Relaxed structures: HfSiS

Biaxial strain was applied to HfSiS in the (001) plane. Positive strain is tensile. The atoms and the rest of the lattice relaxed, so that the only stress is the imposed one.

HfSiS (P4/nmm), -1% biaxial strain in the (001) plane, relaxed in PBEsol (Quantum ESPRESSO) (doubtful):
{"group": "P4/nmm", "origin": 2, "cell": {"a": 3.468, "c": 7.968}, "sites": [["Hf", "2c", 0.25, 0.25, 0.7307], ["S", "2c", 0.25, 0.25, 0.382], ["Si", "2a", 0.25, 0.75, 0]]}

HfSiS (P4/nmm), +1% biaxial strain in the (001) plane, relaxed in PBEsol (Quantum ESPRESSO):
{"group": "P4/nmm", "origin": 2, "cell": {"a": 3.538, "c": 7.867}, "sites": [["Hf", "2c", 0.25, 0.25, 0.7291], ["S", "2c", 0.25, 0.25, 0.3808], ["Si", "2a", 0.25, 0.75, 0]]}

HfSiS (P4/nmm), +2% biaxial strain in the (001) plane, relaxed in PBEsol (Quantum ESPRESSO):
{"group": "P4/nmm", "origin": 2, "cell": {"a": 3.573, "c": 7.826}, "sites": [["Hf", "2c", 0.25, 0.25, 0.7285], ["S", "2c", 0.25, 0.25, 0.3803], ["Si", "2a", 0.25, 0.75, 0]]}

HfSiS (P4/nmm), +2% biaxial strain in the (001) plane, other dimensions held, relaxed in PBEsol (Quantum ESPRESSO):
{"group": "P4/nmm", "origin": 2, "cell": {"a": 3.573, "c": 7.91}, "sites": [["Hf", "2c", 0.25, 0.25, 0.7293], ["S", "2c", 0.25, 0.25, 0.3805], ["Si", "2a", 0.25, 0.75, 0]]}
